Crystal record: SrCaNH (R3m)

The starting structure is a calculated one from the Alexandria database (agm005180078).

The geometry is from HSE06 (VASP, 520 eV cutoff) under symmetry constraints. Values from r2SCAN (VASP) follow a separate relaxation.

Computing times, on virtual CPUs of a shared Intel Xeon server
Method | k-points | One run
HSE06 (VASP) | 6×6×6 | 5.5 min on 12 CPUs
r2SCAN (VASP) | 9×9×9 | 2 min on 1 CPU
r2SCAN-L (VASP) | 9×9×9 | 1.7 min on 1 CPU
TPSS (VASP) | 9×9×9 | 3.6 min on 1 CPU
DSH (VASP) | 5×5×5 | 6.5 min on 2 CPUs
RPA@r2SCAN (VASP) | n/a | 53 min on 8 CPUs
HSE06+BSE (VASP) | 9×9×9 | 19 min on 16 CPUs
One run is the wall time to compute the 4-atom cell from scratch, at fixed geometry with those k-points, plus any analysis of its bands, orbitals and charges, which differs between methods. One run of DSH (VASP) leaves out the run for its permittivity. Semilocal runs correct the energies, forces and stresses of HSE06 (VASP) for a coarse k-mesh, and a single run's time leaves them out. The time of a method with +BSE in its name includes its semilocal bands and screening, but not the run whose gap it borrows. The RPA's time for a cell covers about twenty starts of its program, on the primitive cell and several k-meshes, which count as one run.

A mobility here is the drift mobility that phonons alone allow, with no impurities, defects or alloy disorder; a Hall mobility can be 0.6 to 2 times that. It is from the Boltzmann equation at its own method's geometry, with bands fitted to a separate HSE06 run and spin–orbit coupling added. The phonons and couplings are PBEsol's, as the program for them takes no meta-GGA. The phonons are adjusted to match the speeds of sound and zone-centre vibrations of that method, and PBEsol's permittivity is lowered by a rule tuned to measured ones. In tests with r2SCAN the mobility was 0.7 to 1.2 times the highest measured one for the purest crystals (Si, Ge, GaAs and InP). Across 33 crystals this ratio was typically 1.3, as it was with PBEsol, and between 0.8 and 5 in four cases out of five. A change of under about 10% can be numerical.

The crystal is trigonal (R3m). Its primitive cell in extended XYZ format, in Å:
4
Lattice="1.8416 3.1897 0 -1.8416 3.1897 0 0 -2.1264 6.1056" pbc="T T T"
H 0 4.253 1.795
N 0 0 4.697
Ca 0 2.126 3.498
Sr 0 4.253 6.094

Property | Method and value
Band gap (eV) | HSE06 gives 2.88, r2SCAN gives 2.21
Formation energy (eV/atom) | HSE06 gives −0.704, r2SCAN gives −0.854
Volume per atom (Å³) | HSE06 gives 17.93, r2SCAN gives 17.91
Electron mobility at 300 K (mean over directions), in cm²/(V s) | r2SCAN gives 71.5

In HSE06 the gap is direct; the valence edge is mainly N p; the conduction edge is mainly Sr d and Ca d. PBEsol+D3(BJ) in the program GPAW disagrees on the volume per atom, giving 16.63 Å³. Excitons were added by the Bethe-Salpeter equation (HSE06+BSE, in VASP), on r2SCAN bands moved rigidly to the gap of HSE06. In tests, such excitons' binding energies lay 10 to 90% above those of published calculations. The ions are held still. In a polar crystal their screening weakens the real binding, at times severalfold if it is well under 1 eV. HSE06's gap is often 1 to 3 eV too narrow in a wide-gap crystal, and about 1 eV in a thin film, which puts the excitons too low by as much, and an index up to 15% too high. In HSE06+BSE, the lowest direct exciton's binding energy is 0.45 eV and the lowest bright exciton's energy is 2.43 eV. The binding energy counts from the smallest direct gap, and that exciton is bright.

At 0 K, PBEsol in the program Quantum ESPRESSO finds no imaginary vibration at the zone centre. The RPA's numerical error is about 5 meV per atom in a crystal with a clear gap and 15 in one without, or at times three times that, so it doesn't resolve smaller differences. In RPA@r2SCAN (VASP), at the HSE06 geometry, this crystal's formation energy from the elements is −0.766 eV/atom.